Relaxed structures: ScAlN2

Films of ScAlN2 with (11-20) faces were cut to different thicknesses. Each has the bulk's composition, and bare surfaces. Indices refer to the conventional cell of the ordered crystal (R-3m). On the cubic axes of the simpler crystal in which Sc and Al aren't told apart, (11-20) is of the type {110}. The in-plane lattice was held at the bulk's, and all atoms relaxed.

The (11-20) surface of ScAlN2 (R-3m), 4.6 Å film, relaxed in PBE (VASP):
24
Lattice="10.0919 0 0 -0.9214 5.2005 0 0 0 16.0493" pbc="T T F"
Sc 8.614 0.612 6.468
N 2.482 1.507 6.525
N -0.461 2.6 6.459
N 6.688 3.693 6.525
Sc 0.557 4.589 6.468
N 5.046 0 6.665
Al 5.87 1.895 6.704
Al 3.301 3.305 6.704
N 0 0 8.025
Al 3.686 0.729 8.025
N 7.251 1.157 8.025
Sc 0.954 1.994 8.025
N 4.585 2.6 8.025
Sc 8.216 3.206 8.025
N 1.919 4.044 8.025
Al 5.485 4.472 8.025
Al 5.87 1.895 9.346
Al 3.301 3.305 9.346
N 5.046 0 9.385
N 2.482 1.507 9.525
N 6.688 3.693 9.525
Sc 8.614 0.612 9.581
N -0.461 2.6 9.591
Sc 0.557 4.589 9.581

The (11-20) surface of ScAlN2 (R-3m), 6.1 Å film, relaxed in PBE (VASP):
32
Lattice="10.0919 0 0 -0.9214 5.2005 0 0 0 17.5739" pbc="T T F"
Sc 8.617 0.626 6.453
N -0.461 2.6 6.459
Sc 0.554 4.575 6.453
N 2.48 1.497 6.563
N 6.69 3.703 6.563
N 5.046 0 6.671
Al 5.885 1.916 6.859
Al 3.286 3.285 6.859
N 0 0 7.799
Al 3.694 0.691 7.828
Al 5.476 4.51 7.828
N 7.279 1.163 7.937
Sc 0.956 1.982 7.877
Sc 8.214 3.218 7.877
N 1.891 4.037 7.937
N 4.585 2.6 8.07
N 5.046 0 9.504
N 2.352 1.437 9.637
N 6.818 3.763 9.637
Sc 8.675 0.618 9.697
Al 5.937 1.91 9.746
Al 3.234 3.291 9.746
Sc 0.496 4.583 9.697
N -0.461 2.6 9.775
Al 3.746 0.685 10.715
Al 5.424 4.516 10.715
N 4.585 2.6 10.903
N 7.151 1.103 11.011
N 2.019 4.098 11.011
N 0 0 11.115
Sc 1.015 1.975 11.121
Sc 8.156 3.226 11.121

The (11-20) surface of ScAlN2 (R-3m), 7.6 Å film, relaxed in PBE (VASP):
40
Lattice="10.0919 0 0 -0.9214 5.2005 0 0 0 19.0986" pbc="T T F"
Sc 8.559 0.592 6.431
N -0.461 2.6 6.398
Sc 0.612 4.608 6.431
N 2.526 1.471 6.553
N 6.644 3.73 6.553
N 5.046 0 6.751
Al 5.847 1.914 6.82
Al 3.324 3.287 6.82
N 0 0 7.823
Sc 0.946 1.982 7.874
Sc 8.224 3.218 7.874
Al 3.692 0.687 8.013
N 7.241 1.207 7.99
N 1.929 3.993 7.99
Al 5.478 4.513 8.013
N 4.585 2.6 8.126
N 5.046 0 9.549
Sc 8.656 0.624 9.549
N 2.435 1.356 9.549
Al 5.904 1.941 9.549
N -0.461 2.6 9.549
Al 3.267 3.26 9.549
N 6.735 3.844 9.549
Sc 0.515 4.576 9.549
N 4.585 2.6 10.972
Al 3.692 0.687 11.085
N 7.241 1.207 11.109
N 1.929 3.993 11.109
Al 5.478 4.513 11.085
Sc 0.946 1.982 11.225
Sc 8.224 3.218 11.225
N 0 0 11.276
N 5.046 0 12.347
Al 5.847 1.914 12.278
Al 3.324 3.287 12.278
N 2.526 1.471 12.546
N 6.644 3.73 12.546
Sc 8.559 0.592 12.668
N -0.461 2.6 12.7
Sc 0.612 4.608 12.668
